Ga3AlP2SbAs (Pm)

Ga3AlP2SbAs was derived from Ga3AlP2Sb2 (Cm; itself made from GaP by substitution) by making a 2 + 2 superlattice of Sb and As (100) planes (on the ordered crystal's own axes).

We optimised the atoms and lattice with plane-wave r2SCAN in our DFT code, keeping the symmetry. For comparison we relaxed it with PBE (our DFT code) and the machine-learned potential PET-OMat-S.

Computing times, on virtual CPUs of a shared Intel Xeon (Granite Rapids) server
Method | k-points | One run
r2SCAN (our DFT code) | 6×3×2 | 2.2 min on 4 CPUs
r2SCAN (VASP) | 6×3×2 | not given
PBE (our DFT code) | 6×3×2 | 2.7 min on 2 CPUs
PET-OMat-S | n/a | under 1 s on 1 CPU
One run is the wall time to compute the 16-atom cell from scratch, at fixed geometry with those k-points, plus any analysis of its bands, orbitals and charges, which differs between methods.

The formation energy's elemental references include orthorhombic P.

The crystal is monoclinic, Pm (No. 6), with a = 6.933 Å, b = 4.006 Å, c = 13.209 Å, β = 90.2°. Its sites are Al 1a (0.643, 0, 0.0126), 1b (0.160, 1/2, 0.5036); P 1b (0.833, 1/2, 0.4374), 1a (0.339, 0, 0.9300), 1a (0.662, 0, 0.1952), 1b (0.169, 1/2, 0.6863); Ga 1b (0.817, 1/2, 0.2554), 1a (0.333, 0, 0.7469), 1a (0.349, 0, 0.2602), 1b (0.839, 1/2, 0.7392), 1a (0.672, 0, 0.4958), 1b (0.187, 1/2, 0.9878); As 1a (0.332, 0, 0.4439), 1a (0.668, 0, 0.6803); Sb 1b (0.829, 1/2, 0.9362), 1b (0.169, 1/2, 0.1852).

At 0 K, PET-OMat-S finds no imaginary vibration in a supercell of 32 atoms.

Property | r2SCAN | PBE | PET-OMat-S
Band gap (eV) | 0.65 | 0.20 | n/a
Formation energy (eV/atom) | −0.412 | −0.319 | −0.313
Volume per atom (Å³) | 22.93 | 23.64 | 23.71
Bulk modulus (GPa) | n/a | n/a | 62
Harmonic-mean electron mass (m_e) | 0.146 | n/a | n/a
Harmonic-mean hole mass (m_e) | 0.23 | n/a | n/a

In r2SCAN the gap is direct in this ordered cell; the conduction edge is mainly Ga s and P s.